Cu2MgMn3O8 (R-3m)

This crystal was derived from Li2MgMn3O8 (R-3m) by replacing Li by Cu.

Method
The geometry is from PBE (Quantum ESPRESSO, 45 Ry cutoff) under symmetry constraints. Values from the machine-learned potential PET-OMat-S follow a separate relaxation.

Computing times, on virtual CPUs of a shared server
Method | k-points | One run
PBE (Quantum ESPRESSO) | 5×5×5 | 5.1 min on 8 CPUs
rSCAN (GPAW) | 5×5×5 | not given
PET-OMat-S | n/a | under 1 s on 1 CPU
One run is the wall time to compute the 14-atom cell from scratch, at fixed geometry with those k-points, plus any analysis of its bands, orbitals and charges, which differs between methods.

The formation energy's elemental references include antiferromagnetic fcc Mn. Bulk Cu2MgMn3O8 was computed with parallel spins. At its relaxed geometry under PBE, one antiparallel start ends about 20 meV per magnetic atom higher, and no other order was tried.

Structure
{"space_group": "R-3m (No. 166, hexagonal axes)", "abc_angstrom": [5.842, 5.842, 14.679], "angles": [90, 90, 120], "sites": [["Cu", "6c", 0, 0, 0.124], ["O", "6c", 0, 0, 0.262], ["O", "18h", 0.1822, 0.3643, 0.0718], ["Mg", "3b", 0, 0, 0.5], ["Mn", "9e", 0, 0.5, 0]]}

Mg has 6 O at 2.07 Å; Mn has 6 O at 1.93 to 1.99 Å; Cu has 4 O at 2.00 to 2.03 Å.

Stability
At 0 K, PET-OMat-S finds it unstable, with imaginary vibration at the zone centre (down to 82i cm⁻¹).

Properties
Property | PBE | PET-OMat-S
Band gap (eV) | 0.21 | n/a
Formation energy (eV/atom) | −1.596 | n/a
Spin moment per atom (μB) | 0.64 | n/a
Volume per atom (Å³) | 10.33 | 10.68

The PBE gap is so narrow that the bands may be crossed or inverted.